Relaxed structures: Mo5RuIrAl

One point defect at a time was put into Mo5RuIrAl: Mo-on-Ru antisite; Ir vacancy; Ru-on-Ir antisite. The perfect cell has 32 atoms. Its lattice was held, and the atoms relaxed.

Mo5RuIrAl (Pmm2), relaxed in r2SCAN:
{"group": "Pmm2", "cell": {"a": 4.907, "b": 4.933, "c": 4.958}, "sites": [["Al", "1a", 0, 0, 0.9926], ["Ir", "1d", 0.5, 0.5, 0.5103], ["Mo", "1c", 0.5, 0, 0.2557], ["Mo", "2f", 0.246, 0.5, 0.9943], ["Mo", "2g", 0, 0.2447, 0.492], ["Ru", "1c", 0.5, 0, 0.7689]]}

Mo5RuIrAl (Pmm2), relaxed in PBEsol:
{"group": "Pmm2", "cell": {"a": 4.884, "b": 4.906, "c": 4.931}, "sites": [["Al", "1a", 0, 0, 0.9934], ["Ir", "1d", 0.5, 0.5, 0.5089], ["Mo", "1c", 0.5, 0, 0.2552], ["Mo", "2f", 0.2465, 0.5, 0.995], ["Mo", "2g", 0, 0.2458, 0.4931], ["Ru", "1c", 0.5, 0, 0.7664]]}

A neutral Mo-on-Ru antisite in Mo5RuIrAl (Pmm2), 32-atom cell, relaxed in r2SCAN:
{"group": "Imm2", "cell": {"a": 9.814, "b": 9.866, "c": 9.917}, "sites": [["Al", "4c", 0.2488, 0.5, 0.2477], ["Al", "4c", 0.2499, 0, 0.2469], ["Ir", "4d", 0, 0.2478, 0.0043], ["Ir", "4d", 0, 0.251, 0.5035], ["Mo", "2a", 0, 0, 0.3774], ["Mo", "2a", 0, 0, 0.6285], ["Mo", "2a", 0, 0, 0.8748], ["Mo", "2b", 0, 0.5, 0.3775], ["Mo", "2b", 0, 0.5, 0.8784], ["Mo", "8e", 0.1268, 0.2495, 0.2477], ["Mo", "8e", 0.1273, 0.2498, 0.7481], ["Mo", "8e", 0.2478, 0.3775, 0.9971], ["Mo", "8e", 0.2482, 0.3771, 0.497], ["Ru", "2a", 0, 0, 0.1325], ["Ru", "2b", 0, 0.5, 0.1328], ["Ru", "2b", 0, 0.5, 0.6337]]}

A neutral Mo-on-Ru antisite in Mo5RuIrAl (Pmm2), 32-atom cell, relaxed in PBEsol:
{"group": "Imm2", "cell": {"a": 9.769, "b": 9.812, "c": 9.863}, "sites": [["Al", "4c", 0.2488, 0.5, 0.2478], ["Al", "4c", 0.2497, 0, 0.2473], ["Ir", "4d", 0, 0.2482, 0.0039], ["Ir", "4d", 0, 0.2512, 0.503], ["Mo", "2a", 0, 0, 0.3771], ["Mo", "2a", 0, 0, 0.6279], ["Mo", "2a", 0, 0, 0.8744], ["Mo", "2b", 0, 0.5, 0.3773], ["Mo", "2b", 0, 0.5, 0.8781], ["Mo", "8e", 0.1267, 0.2495, 0.2481], ["Mo", "8e", 0.127, 0.2498, 0.7484], ["Mo", "8e", 0.248, 0.3771, 0.9974], ["Mo", "8e", 0.2486, 0.3767, 0.4974], ["Ru", "2a", 0, 0, 0.1315], ["Ru", "2b", 0, 0.5, 0.1318], ["Ru", "2b", 0, 0.5, 0.6327]]}

A neutral Ir vacancy in Mo5RuIrAl (Pmm2), 32-atom cell, relaxed in r2SCAN:
{"group": "Imm2", "cell": {"a": 9.814, "b": 9.866, "c": 9.917}, "sites": [["Al", "8e", 0.2495, 0.2502, 0.7461], ["Ir", "2a", 0, 0, 0.0038], ["Ir", "2a", 0, 0, 0.5026], ["Ir", "2b", 0, 0.5, 0.0054], ["Mo", "4c", 0.1253, 0.5, 0.2515], ["Mo", "4c", 0.1255, 0.5, 0.7449], ["Mo", "4c", 0.1266, 0, 0.7457], ["Mo", "4c", 0.1272, 0, 0.2479], ["Mo", "4d", 0, 0.249, 0.8785], ["Mo", "4d", 0, 0.2536, 0.3806], ["Mo", "8e", 0.245, 0.3751, 0.4962], ["Mo", "8e", 0.2491, 0.3721, 0.9961], ["Ru", "4d", 0, 0.2495, 0.135], ["Ru", "4d", 0, 0.2533, 0.631]]}

A neutral Ir vacancy in Mo5RuIrAl (Pmm2), 32-atom cell, relaxed in PBEsol:
{"group": "Imm2", "cell": {"a": 9.769, "b": 9.812, "c": 9.863}, "sites": [["Al", "8e", 0.2495, 0.2503, 0.7464], ["Ir", "2a", 0, 0, 0.0034], ["Ir", "2a", 0, 0, 0.5018], ["Ir", "2b", 0, 0.5, 0.0041], ["Mo", "4c", 0.125, 0.5, 0.2515], ["Mo", "4c", 0.1251, 0.5, 0.7456], ["Mo", "4c", 0.1268, 0, 0.7462], ["Mo", "4c", 0.1272, 0, 0.2481], ["Mo", "4d", 0, 0.2488, 0.878], ["Mo", "4d", 0, 0.2535, 0.3804], ["Mo", "8e", 0.245, 0.3757, 0.4965], ["Mo", "8e", 0.2492, 0.3723, 0.9968], ["Ru", "4d", 0, 0.25, 0.1341], ["Ru", "4d", 0, 0.253, 0.6297]]}

A neutral Ru-on-Ir antisite in Mo5RuIrAl (Pmm2), 32-atom cell, relaxed in r2SCAN:
{"group": "Imm2", "cell": {"a": 9.814, "b": 9.866, "c": 9.917}, "sites": [["Al", "8e", 0.2499, 0.25, 0.7461], ["Ir", "2a", 0, 0, 0.0048], ["Ir", "2a", 0, 0, 0.5055], ["Ir", "2b", 0, 0.5, 0.0056], ["Mo", "4c", 0.1267, 0.5, 0.7467], ["Mo", "4c", 0.1268, 0.5, 0.2479], ["Mo", "4c", 0.1272, 0, 0.2469], ["Mo", "4c", 0.1273, 0, 0.7476], ["Mo", "4d", 0, 0.2494, 0.3782], ["Mo", "4d", 0, 0.2505, 0.878], ["Mo", "8e", 0.2491, 0.3729, 0.4959], ["Mo", "8e", 0.2497, 0.1276, 0.496], ["Ru", "2b", 0, 0.5, 0.5053], ["Ru", "4d", 0, 0.2497, 0.6337], ["Ru", "4d", 0, 0.2505, 0.1343]]}

A neutral Ru-on-Ir antisite in Mo5RuIrAl (Pmm2), 32-atom cell, relaxed in PBEsol:
{"group": "Imm2", "cell": {"a": 9.769, "b": 9.812, "c": 9.863}, "sites": [["Al", "8e", 0.2499, 0.25, 0.7465], ["Ir", "2a", 0, 0, 0.0043], ["Ir", "2a", 0, 0, 0.505], ["Ir", "2b", 0, 0.5, 0.0049], ["Mo", "4c", 0.1266, 0.5, 0.7471], ["Mo", "4c", 0.1266, 0.5, 0.2483], ["Mo", "4c", 0.127, 0, 0.2473], ["Mo", "4c", 0.1271, 0, 0.748], ["Mo", "4d", 0, 0.2494, 0.3778], ["Mo", "4d", 0, 0.2504, 0.8777], ["Mo", "8e", 0.249, 0.3734, 0.4964], ["Mo", "8e", 0.2498, 0.1271, 0.4965], ["Ru", "2b", 0, 0.5, 0.5047], ["Ru", "4d", 0, 0.2501, 0.6326], ["Ru", "4d", 0, 0.2505, 0.1331]]}
